Computed properties of Sn8S3SeTe4 (R-3m)

This crystal was derived from Pb8S3SeTe4 (R-3m) by replacing Pb by Sn.

Structure relaxed by r2SCAN in our DFT code. Also run on that structure: the hybrid r2SCANh (our DFT code). Relaxed separately: PBEsol (our DFT code) and the machine-learned potential PET-OMat-S.

Computing times, on virtual CPUs of a shared AMD EPYC server
Method | k-points | One run
r2SCAN (our DFT code) | 4×4×4 | 41 s on 2 CPUs
r2SCAN (VASP) | 4×4×4 | not given
PBEsol (our DFT code) | 4×4×4 | 44 s on 1 CPU
r2SCAN+rVV10 (our DFT code) | 4×4×4 | 34 s on 2 CPUs
MS0 (VASP) | 4×4×4 | not given
r2SCANh (our DFT code) | 2×2×2 | 92 s on 2 CPUs
HSE06 (VASP) | 2×2×2 | not given
PET-OMat-S | n/a | under 1 s on 1 CPU
One run is the wall time to compute the 16-atom cell from scratch, at fixed geometry with those k-points, plus any analysis of its bands, orbitals and charges, which differs between methods. Semilocal runs correct the energies, forces and stresses of HSE06 (VASP) for a coarse k-mesh, and a single run's time leaves them out.

Spin-orbit coupling is left out of the properties listed below, though the crystal holds Te. The formation energy's elemental references include the S8 molecule. r2SCANh is a global hybrid on r2SCAN. A review of the runs doubts the band gap from r2SCANh (our DFT code), as the run may have ended in a false, metastable or unconverged electronic or spin state. A review of the runs doubts the band gap from r2SCANh (our DFT code), as the k-points may have missed a band edge, or a crossing of bands.

data_Sn8S3SeTe4
_symmetry_space_group_name_H-M 'R-3m'
_symmetry_Int_Tables_number 166
_cell_length_a 8.659
_cell_length_b 8.659
_cell_length_c 21.074
_cell_angle_alpha 90
_cell_angle_beta 90
_cell_angle_gamma 120
loop_
_atom_site_label
_atom_site_fract_x
_atom_site_fract_y
_atom_site_fract_z
S1 0 0.5 0.5
Se1 0 0 0.5
Te1 0 0 0
Te2 0 0.5 0
Sn1 0 0 0.2414
Sn2 0.1643 0.3285 0.0912

The polar vibrations of monochalcogenides of Ge, Sn or Pb are sensitive to the pseudopotential, the basis and, with a narrow gap or none, the k-mesh. Under one functional, two programs can differ on them by tens of cm⁻¹, and even on whether the cell is stable, so a difference between methods needn't come from the functional. At 0 K, r2SCAN finds it unstable, with imaginary vibration at the zone centre (down to 75i cm⁻¹).

Property | Method and value
Band gap (eV) | r2SCAN gives 0.00, r2SCANh gives 0.27, PBEsol gives 0.00
Formation energy (eV/atom) | r2SCAN gives −0.317, PBEsol gives −0.365, PET-OMat-S gives −0.346
Volume per atom (Å³) | r2SCAN gives 28.51, PBEsol gives 27.44, PET-OMat-S gives 29.09
Bulk modulus (GPa) | PBEsol gives 53, PET-OMat-S gives 46
Shear modulus (GPa) | PBEsol gives 31, PET-OMat-S gives 21
Debye temperature from elasticity (K) | PBEsol gives 244, PET-OMat-S gives 207

It has no band gap in r2SCAN.